Magnetic moments of CsZnFeF6 (Imma)

The starting structure is Materials Project mp-1225833.

VASP relaxed the atoms and the lattice in PBE+U, with PBE PAW potentials (F, Fe_pv, Zn, Cs_sv), a 520 eV cutoff, Gaussian smearing of 0.05 eV, U = 5.3 eV on Fe d and 4×4×4 k-points along the computed cell's own vectors. r2SCAN was run once at that geometry, with no U, from the same starting spins. The spins are collinear and spin–orbit coupling is left out, so no moment has an orbital part. An atom's moment is the part within a sphere round it, so the atoms' moments needn't add up to the cell's. In a test, such moments on V to Ni lay typically 0.2 to 0.4 μB from measured ordered moments. In a test, a search of spin orders like the one below ended with antiparallel spins for three in four known antiferromagnets, and with parallel ones for seven in eight ferromagnets.

Computing times, on virtual CPUs of a shared server
Method | k-points | Work | Runs | Total CPU time
PBE+U (VASP) | 4×4×4 | 1 cell of 18 atoms, relaxed | 5 | 2.5 h
r2SCAN (VASP) | 4×4×4 | 1 cell of 18 atoms, fixed geometry | 1 | 99 min
A total includes any relaxation, mostly from another method's geometry, and further runs for band edges, spin states, other properties or references, whose cells and meshes can differ.

The PBE+U formation energy is against the pure elements, each relaxed by the same method but with no U on Fe. It includes the fitted corrections of Wang et al. (2021) that the Materials Project uses: −0.462 eV for each F and −2.256 eV for each Fe. In a test on known compounds, such values lay typically 0.05 eV per atom from measured enthalpies, and over 0.18 in one case of ten. It doesn't show whether the crystal is stable against other compounds.

The crystal is orthorhombic (Imma). Its 18-atom cell in POSCAR format:
CsZnFeF6
1.0
-3.7068 3.7744 5.3273
3.7068 -3.7744 5.3273
3.7068 3.7744 -5.3273
F Fe Zn Cs
12 2 2 2
Direct
0.3085 0.0585 0.25
0.9275 0.6775 0.25
0.3295 0.69 0.2637
0.9263 0.0658 0.2363
0.3295 0.0658 0.6395
0.9263 0.69 0.8605
0.6915 0.9415 0.75
0.0725 0.3225 0.75
0.6705 0.31 0.7363
0.0737 0.9342 0.7637
0.6705 0.9342 0.3605
0.0737 0.31 0.1395
0 0 0
0.5 0 0.5
0 0 0.5
0 0.5 0
0.3673 0.6173 0.75
0.6327 0.3827 0.25

Spin moments in μB, in the same order of atoms:
PBE+U: 0.00 0.00 −0.08 0.08 −0.08 0.08 0.00 0.00 −0.08 0.08 −0.08 0.08 4.42 −4.42 0.00 0.00 0.00 0.00
r2SCAN: 0.00 0.00 −0.10 0.10 −0.10 0.10 0.00 0.00 −0.10 0.10 −0.10 0.10 4.27 −4.27 0.00 0.00 0.00 0.00

Net spin moment of the 18-atom cell: PBE+U gives 0.00 μB, r2SCAN gives 0.00 μB
Formation energy: PBE+U gives −2.800 eV/atom
Volume: PBE+U gives 16.56 Å³ per atom

In PBE+U the state given has antiparallel spins that cancel, and a gap at the computed k-points. Its spins started with sizes of 5 μB on Fe. The crystal was first relaxed from a start with parallel spins, and one other pattern of signs was then tried at that geometry. That lay 29 meV per atom of Fe below the first state, so it was relaxed in its turn and is the one given. The first had parallel spins, with a net moment of 10.00 μB for this cell. An order that wasn't tried may lie lower. The relaxation kept the symmetry of the atoms and their starting spins. Any distortions of under 0.02 Å were then averaged out.